Relaxed structures: OsPt4

Films of OsPt4 with (10-11) faces were cut to different thicknesses. Each has the bulk's composition, and bare surfaces. Indices refer to the conventional cell of the ordered crystal (R-3m). On the cubic axes of the simpler crystal in which Os and Pt aren't told apart, (10-11) is of the type {733}. The in-plane lattice was held at the bulk's, and all atoms relaxed.

OsPt4 (R-3m), relaxed in PBEsol:
{"group": "R-3m", "cell": {"a": 2.755, "c": 33.729}, "sites": [["Os", "3a", 0, 0, 0], ["Pt", "6c", 0, 0, 0.2009], ["Pt", "6c", 0, 0, 0.3975]]}

The (10-11) surface of OsPt4 (R-3m), 4.8 Å film, relaxed in PBEsol:
10
Lattice="11.3549 0 0 -0.3343 2.7351 0 0 0 17.2726" pbc="T T F"
Pt 9.18 2.51 7.116
Pt 4.912 0.6 7.173
Pt 2.355 0.288 7.345
Os 0.057 1.395 7.694
Pt 6.807 2.22 7.968
Pt 3.545 1.821 9.304
Os 10.295 2.646 9.579
Pt 8.331 1.018 9.927
Pt 5.774 0.706 10.1
Pt 1.172 1.531 10.156

The (10-11) surface of OsPt4 (R-3m), 7.1 Å film, relaxed in PBEsol:
15
Lattice="11.3549 0 0 -0.3343 2.7351 0 0 0 19.6529" pbc="T T F"
Pt 9.234 2.517 6.385
Pt 6.718 2.209 7.316
Pt 4.643 0.568 7.637
Os -0.116 1.374 7.619
Pt 2.092 0.256 8.401
Pt 8.869 1.084 8.707
Pt 6.477 0.792 9.771
Os 10.686 2.694 9.826
Pt 3.875 1.862 9.882
Pt 1.483 1.569 10.946
Pt 8.26 2.398 11.252
Os 10.468 1.28 12.034
Pt 5.709 2.086 12.016
Pt 3.634 0.444 12.337
Pt 1.118 0.137 13.268

The (10-11) surface of OsPt4 (R-3m), 9.5 Å film, relaxed in PBEsol:
20
Lattice="11.3549 0 0 -0.3343 2.7351 0 0 0 22.0333" pbc="T T F"
Pt 9.344 2.53 6.386
Pt 6.806 2.22 7.33
Os -0.008 1.387 7.628
Pt 4.733 0.579 7.67
Pt 2.196 0.268 8.381
Pt 8.968 1.096 8.672
Pt 6.561 0.802 9.805
Os 10.843 2.713 9.814
Pt 3.984 1.875 9.907
Pt 1.548 1.577 10.978
Pt 8.469 2.423 11.056
Pt 6.034 2.126 12.126
Pt 3.791 0.463 12.228
Os 10.53 1.287 12.22
Pt 1.383 0.169 13.362
Pt 8.156 0.997 13.653
Pt 5.618 0.687 14.363
Os 10.025 2.613 14.405
Pt 3.211 1.781 14.703
Pt 0.673 1.47 15.647
